Relaxed structures: U2N2Te

Shear strain was applied to U2N2Te between [100] and [001]. The strain is the decrease of the right angle between them, in hundredths of a radian. Only the atoms relaxed in the strained cells.

U2N2Te (I4/mmm), +1.8% shear strain between [100] and [001], spin-polarized, relaxed in PBEsol:
{"group": "C2/m", "cell": {"a": 12.884, "b": 3.829, "c": 3.829, "beta": 106.25}, "sites": [["N", "4i", 0.25, 0.5, 0.2499], ["Te", "2a", 0, 0, 0], ["U", "4i", 0.1576, 0.5, 0.6623]]}

U2N2Te (I4/mmm), +3.6% shear strain between [100] and [001], spin-polarized, relaxed in PBEsol:
{"group": "C2/m", "cell": {"a": 12.819, "b": 3.829, "c": 3.829, "beta": 105.31}, "sites": [["N", "4i", 0.2499, 0.5, 0.2497], ["Te", "2a", 0, 0, 0], ["U", "4i", 0.1576, 0.5, 0.6671]]}

U2N2Te (I4/mmm), +5.4% shear strain between [100] and [001], spin-polarized, relaxed in PBEsol:
{"group": "C2/m", "cell": {"a": 12.755, "b": 3.829, "c": 3.83, "beta": 104.35}, "sites": [["N", "4i", 0.2498, 0.5, 0.2496], ["Te", "2a", 0, 0, 0], ["U", "4i", 0.1576, 0.5, 0.6718]]}
